Crystal record: BaCu2Sn (R-3m)

This crystal was derived from BaAu2Sn (R-3m) by replacing Au by Cu.

r2SCAN: meta-GGA DFT, gave the structure
HSE06: hybrid DFT, relaxed for itself

Computing times, on virtual CPUs of a shared AMD EPYC server
Method | k-points | One run
r2SCAN | 10×10×10 | 59 s on 1 CPU
r2SCAN+SOC | 10×10×10 | 1.7 min on 1 CPU
HSE06 | 8×8×8 | 42 s on 6 CPUs
One run is the wall time to compute the 4-atom cell from scratch, at fixed geometry with those k-points, plus any analysis of its bands, orbitals and charges, which differs between methods.

The plasma energy is the unscreened one, from the bands' slopes on the Fermi surface, which was sampled on a fine grid of its own, and not on the k-mesh. It is not the plasmon's energy, which is shifted by transitions between bands. Among metals that have been measured, Drude fits to optical data mostly come within 10% of such values for simple and noble metals. They are up to about 40% lower for transition metals and their compounds, and lower still for strongly correlated ones. The mean over directions is a root mean square, and can be far from the value in any one direction: here the values in the basal plane and along c differ by a factor of up to 2.0. The resistivity is only the part that phonons cause in a perfect, ordered crystal, by the Boltzmann equation with harmonic phonons and no thermal expansion. In tests, half of 74 compounds measured 1.1 to 2 times r2SCAN's value, or 1.2 to 2.1 times PBEsol's, in part from their defects. A quarter measured more, carbides often several times as much, and a few about a third less than was computed. The mean over directions is the inverse of the mean conductivity, and is near a polycrystal's value. HSE06 tends to make a metal's bands too wide and its moments too large, so a GGA is often nearer to measurement.

The crystal is trigonal (R-3m). Its primitive cell in POSCAR format:
BaCu2Sn
1.0
-2.252 3.9006 0
2.252 3.9006 0
-2.252 -1.3002 -5.656
Sn Ba Cu
1 1 2
Direct
0.5 0 0.5
0 0 0
0.1876 0.6248 0.4373
0.8124 0.3752 0.5627

Property | Method and value
Formation energy (eV/atom) | r2SCAN gives −0.288, HSE06 gives −0.338
Volume per atom (Å³) | r2SCAN gives 24.84, HSE06 gives 25.34
Resistivity from phonons at 300 K (mean over directions), in μΩ cm | r2SCAN gives 28.0
Drude plasma energy (mean over directions), in eV | r2SCAN gives 4.23

It has no band gap in r2SCAN. It has none in HSE06 either.

At 0 K, r2SCAN finds no imaginary vibration in a supercell of 256 atoms, though the machine-learned potential SevenNet-0 finds a vibration that is very soft or unstable.